Crystal record: CaTeMoO6 (P-421m)

CaTeMoO6 was built from MgTeMoO6 (P21212) by replacing Mg by Ca.

Structure relaxed by r2SCAN+rVV10 in the program VASP. Also run on that structure: the hybrid HSE06 (VASP). Relaxed separately: rev-vdW-DF2 (VASP).

Computing times, on virtual CPUs of a shared Intel Xeon server
Method | k-points | One run
r2SCAN+rVV10 (VASP) | 4×4×2 | 3.9 min on 6 CPUs
rev-vdW-DF2 (VASP) | 4×4×2 | 3 min on 8 CPUs
r2SCAN (VASP) | 4×4×2 | 5.8 min on 2 CPUs
HSE06 (VASP) | 2×2×1 | 3.8 min on 4 CPUs
DD-r2SCANH (VASP) | 2×2×1 | 5.4 min on 4 CPUs
HSE06+BSE (VASP) | 5×5×3 | 26 min on 16 CPUs
One run is the wall time to compute the 18-atom cell from scratch, at fixed geometry with those k-points, plus any analysis of its bands, orbitals and charges, which differs between methods. One run of DD-r2SCANH (VASP) leaves out the run for its permittivity. The time of a method with +BSE in its name includes its semilocal bands and screening, but not the run whose gap it borrows.

The HSE06 k-mesh misses a band edge, which was reached by a step of 0.13 eV along the r2SCAN+rVV10 bands. Spin-orbit coupling is left out of the properties listed below, though the crystal holds Te. Optical values are for the mean permittivity over polarisations, from direct transitions, broadened by 0.1 eV or more, and lack excitons, local fields and phonons. They have a k-mesh of their own (8×8×4), which can leave them a few per cent off. For HSE06 they come from the transitions of r2SCAN+rVV10, all moved by the difference between the direct gaps, which can jump by a few tenths of an eV where that gap changes its k-point or its bands. The onset of absorption is not the band gap. In tests on known crystals, it was typically 23% too low in PBEsol and 8% too low in r2SCAN, but 9% too high with the hybrid HSE06. In tests on transparent crystals, the index at 589 nm was typically 11% too high in PBEsol and 6% too high in r2SCAN, and 3 or 4% off with the hybrid HSE06.

The crystal is tetragonal (P-421m). Its primitive cell in POSCAR format:
CaTeMoO6
1.0
-5.3284 0 0
0 -5.3284 0
0 0 8.9466
O Ca Mo Te
12 2 2 2
Direct
0.1796 0.3204 0.5668
0.8204 0.6796 0.5668
0.6796 0.1796 0.4332
0.3204 0.8204 0.4332
0.1892 0.6892 0.131
0.8108 0.3108 0.131
0.6892 0.8108 0.869
0.3108 0.1892 0.869
0.2848 0.2152 0.2109
0.7152 0.7848 0.2109
0.7848 0.2848 0.7891
0.2152 0.7152 0.7891
0 0 0
0.5 0.5 0
0 0.5 0.6853
0.5 0 0.3147
0 0.5 0.2662
0.5 0 0.7338

Property | r2SCAN+rVV10 | HSE06 | rev-vdW-DF2
Band gap (eV) | 3.45 | 4.36 | 3.09
Formation energy (eV/atom) | −2.221 | n/a | −2.177
Volume per atom (Å³) | 14.11 | n/a | 14.34
Onset of strong absorption (10 per μm), in eV | 3.52 | 4.42 | 3.18
Reflectance at 589 nm (%) | 15.5 | 13.3 | 17.9
Refractive index at 589 nm | 2.30 | 2.15 | 2.46

In r2SCAN+rVV10 the gap is nearly direct; the valence edge is mainly O p; the conduction edge is mainly Mo d and O p. Excitons were added by the Bethe-Salpeter equation (HSE06+BSE, in VASP), on PBEsol bands moved rigidly to the gap of HSE06. In tests, such excitons' binding energies lay up to 35% above those of published calculations. The ions are held still. In a polar crystal their screening weakens the real binding, at times severalfold if it is well under 1 eV. The equation's k-mesh and limited bands can put its refractive index 5% off, or 10% near the absorption edge. HSE06's gap is often 1 to 3 eV too narrow in a wide-gap crystal, and about 1 eV in a thin film, which puts the excitons too low by as much, and an index up to 15% too high. In HSE06+BSE, the lowest direct exciton's binding energy is 0.80 eV, the lowest bright exciton's energy is 3.59 eV, the onset of strong absorption is 3.46 eV and the mean refractive index at 589 nm is 2.31. The binding energy counts from the smallest direct gap, and that exciton is bright.